Relaxed structures: Sc4HfAl2

Films of Sc4HfAl2 with (0001) faces were cut to different thicknesses. Each has the bulk's composition, and bare surfaces. Indices refer to the conventional cell of the ordered crystal (R-3m). The in-plane lattice was held at the bulk's, and all atoms relaxed.

Sc4HfAl2 (R-3m), relaxed in r2SCAN+SOC:
{"group": "R-3m", "cell": {"a": 4.86, "c": 21.973}, "sites": [["Al", "6c", 0, 0, 0.2714], ["Hf", "3a", 0, 0, 0], ["Sc", "6c", 0, 0, 0.1347], ["Sc", "6c", 0, 0, 0.4079]]}

The (0001) surface of Sc4HfAl2 (R-3m), 7.3 Å film, relaxed in r2SCAN:
7
Lattice="4.8609 0 0 -2.4305 4.2097 0 0 0 18.8793" pbc="T T F"
Sc 2.43 1.403 6.473
Al 0 0 7.86
Sc 0 2.806 8.054
Hf 2.43 1.403 9.44
Sc 0 0 10.825
Al 0 2.806 11.02
Sc 2.43 1.403 12.406

The (0001) surface of Sc4HfAl2 (R-3m), 7.3 Å film, relaxed in PBEsol:
7
Lattice="4.8171 0 0 -2.4086 4.1717 0 0 0 18.8793" pbc="T T F"
Sc 2.409 1.391 6.514
Al 0 0 7.886
Sc 0 2.781 8.06
Hf 2.409 1.391 9.44
Sc 0 0 10.82
Al 0 2.781 10.993
Sc 2.409 1.391 12.365

The (0001) surface of Sc4HfAl2 (R-3m), 7.3 Å film, relaxed in r2SCAN+SOC:
7
Lattice="4.8597 0 0 -2.4299 4.2087 0 0 0 18.8793" pbc="T T F"
Sc 2.43 1.403 6.473
Al 0 0 7.854
Sc 0 2.806 8.06
Hf 2.43 1.403 9.44
Sc 0 0 10.82
Al 0 2.806 11.025
Sc 2.43 1.403 12.406

The (0001) surface of Sc4HfAl2 (R-3m), 14.5 Å film, relaxed in r2SCAN:
14
Lattice="4.8609 0 0 -2.4305 4.2097 0 0 0 26.1392" pbc="T T F"
Sc 2.43 1.403 6.413
Al 0 0 7.868
Sc 0 2.806 7.935
Hf 2.43 1.403 9.361
Al 0 2.806 10.811
Sc 0 0 10.968
Sc 2.43 1.403 12.354
Sc 0 2.806 13.786
Sc 0 0 15.171
Al 2.43 1.403 15.328
Hf 0 2.806 16.779
Sc 2.43 1.403 18.204
Al 0 0 18.272
Sc 0 2.806 19.726

The (0001) surface of Sc4HfAl2 (R-3m), 14.5 Å film, relaxed in PBEsol:
14
Lattice="4.8171 0 0 -2.4086 4.1717 0 0 0 26.1392" pbc="T T F"
Sc 2.409 1.391 6.485
Al 0 0 7.934
Sc 0 2.781 7.979
Hf 2.409 1.391 9.397
Al 0 2.781 10.823
Sc 0 0 10.994
Sc 2.409 1.391 12.367
Sc 0 2.781 13.772
Sc 0 0 15.146
Al 2.409 1.391 15.316
Hf 0 2.781 16.742
Al 0 0 18.205
Sc 2.409 1.391 18.16
Sc 0 2.781 19.654

The (0001) surface of Sc4HfAl2 (R-3m), 14.5 Å film, relaxed in r2SCAN+SOC:
14
Lattice="4.8597 0 0 -2.4299 4.2087 0 0 0 26.1392" pbc="T T F"
Sc 2.43 1.403 6.412
Al 0 0 7.867
Sc 0 2.806 7.937
Hf 2.43 1.403 9.358
Al 0 2.806 10.812
Sc 0 0 10.962
Sc 2.43 1.403 12.354
Sc 0 2.806 13.786
Sc 0 0 15.177
Al 2.43 1.403 15.327
Hf 0 2.806 16.781
Sc 2.43 1.403 18.202
Al 0 0 18.272
Sc 0 2.806 19.727

The (0001) surface of Sc4HfAl2 (R-3m), 21.8 Å film, relaxed in r2SCAN:
21
Lattice="4.8609 0 0 -2.4305 4.2097 0 0 0 33.3991" pbc="T T F"
Sc 2.43 1.403 6.377
Al 0 0 7.835
Sc 0 2.806 7.901
Hf 2.43 1.403 9.328
Al 0 2.806 10.775
Sc 0 0 10.937
Sc 2.43 1.403 12.325
Sc 0 2.806 13.748
Sc 0 0 15.068
Al 2.43 1.403 15.326
Hf 0 2.806 16.7
Al 0 0 18.073
Sc 2.43 1.403 18.331
Sc 0 2.806 19.651
Sc 0 0 21.074
Sc 2.43 1.403 22.462
Al 0 2.806 22.624
Hf 0 0 24.071
Sc 0 2.806 25.498
Al 2.43 1.403 25.564
Sc 0 0 27.022

The (0001) surface of Sc4HfAl2 (R-3m), 21.8 Å film, relaxed in PBEsol:
21
Lattice="4.8171 0 0 -2.4086 4.1717 0 0 0 33.3991" pbc="T T F"
Sc 2.409 1.391 6.484
Al 0 0 7.934
Sc 0 2.781 7.979
Hf 2.409 1.391 9.396
Al 0 2.781 10.821
Sc 0 0 10.992
Sc 2.409 1.391 12.373
Sc 0 2.781 13.769
Sc 0 0 15.087
Al 2.409 1.391 15.349
Hf 0 2.781 16.7
Al 0 0 18.05
Sc 2.409 1.391 18.312
Sc 0 2.781 19.63
Sc 0 0 21.026
Sc 2.409 1.391 22.407
Al 0 2.781 22.578
Hf 0 0 24.003
Sc 0 2.781 25.42
Al 2.409 1.391 25.465
Sc 0 0 26.915

The (0001) surface of Sc4HfAl2 (R-3m), 21.8 Å film, relaxed in r2SCAN+SOC:
21
Lattice="4.8597 0 0 -2.4299 4.2087 0 0 0 33.3991" pbc="T T F"
Sc 2.43 1.403 6.377
Al 0 0 7.836
Sc 0 2.806 7.903
Hf 2.43 1.403 9.327
Al 0 2.806 10.775
Sc 0 0 10.933
Sc 2.43 1.403 12.326
Sc 0 2.806 13.747
Sc 0 0 15.07
Al 2.43 1.403 15.327
Hf 0 2.806 16.7
Al 0 0 18.072
Sc 2.43 1.403 18.329
Sc 0 2.806 19.652
Sc 0 0 21.073
Sc 2.43 1.403 22.466
Al 0 2.806 22.624
Hf 0 0 24.072
Sc 0 2.806 25.496
Al 2.43 1.403 25.563
Sc 0 0 27.022
